Orthorhombic Al3InPAsSb2 from first principles

This crystal was derived from Al4PAsSb2 (Amm2; itself made from AlP by substitution) by replacing 25% of the Al by In in an ordered pattern.

How was it computed?
VASP relaxed the cell in r2SCAN, with PBE PAW potentials (Al, P, As, In_d, Sb), a 450 eV cutoff, Gaussian smearing of 0.02 eV. A copy was also relaxed with the hybrid HSE06 (VASP) and PBEsol (VASP).

Computing times, on virtual CPUs of a shared Intel Xeon server
Method | k-points | One run
r2SCAN (VASP) | 6×4×4 | 2.7 min on 1 CPU
PBEsol (VASP) | 6×4×4 | 78 s on 1 CPU
r2SCAN+rVV10 (VASP) | 6×4×4 | 4.2 min on 1 CPU
OFR2 (VASP) | 6×4×4 | 1.7 min on 1 CPU
HSE06 (VASP) | 4×2×2 | 86 s on 8 CPUs
One run is the wall time to compute the 8-atom cell from scratch, at fixed geometry with those k-points, plus any analysis of its bands, orbitals and charges, which differs between methods. Semilocal runs correct the energies, forces and stresses of HSE06 (VASP) for a coarse k-mesh, and a single run's time leaves them out.

Spin-orbit coupling is left out of the properties listed below, though the crystal holds Sb. The formation energy's elemental references include orthorhombic P. The HSE06 k-mesh is coarse, which can put its gap about 0.1 eV off.

Where are the atoms?
data_Al3InPAsSb2
_symmetry_space_group_name_H-M 'Amm2'
_symmetry_Int_Tables_number 38
_cell_length_a 4.233
_cell_length_b 8.42
_cell_length_c 11.964
_cell_angle_alpha 90
_cell_angle_beta 90
_cell_angle_gamma 90
loop_
_atom_site_label
_atom_site_fract_x
_atom_site_fract_y
_atom_site_fract_z
In1 0 0 0.0093
Al1 0.5 0.257 0.2386
Al2 0 0 0.513
P1 0.5 0 0.6237
As1 0.5 0 0.1368
Sb1 0 0.2413 0.3699

What does the calculation predict?
Property | r2SCAN | HSE06 | PBEsol
Band gap (eV) | 0.72 | 1.01 | 0.33
Formation energy (eV/atom) | −0.356 | −0.359 | −0.198
Volume per atom (Å³) | 26.65 | 26.57 | 26.47
Bulk modulus (GPa) | 63 | n/a | 60

In r2SCAN the gap is direct; the conduction edge is mainly Al s and P s.

What is known of its stability?
At 0 K, PBEsol finds no imaginary vibration at the zone centre. Its r2SCAN energy of mixing from Al4PAsSb2 and In4PAsSb2 in the Amm2 structure is +20 meV/atom.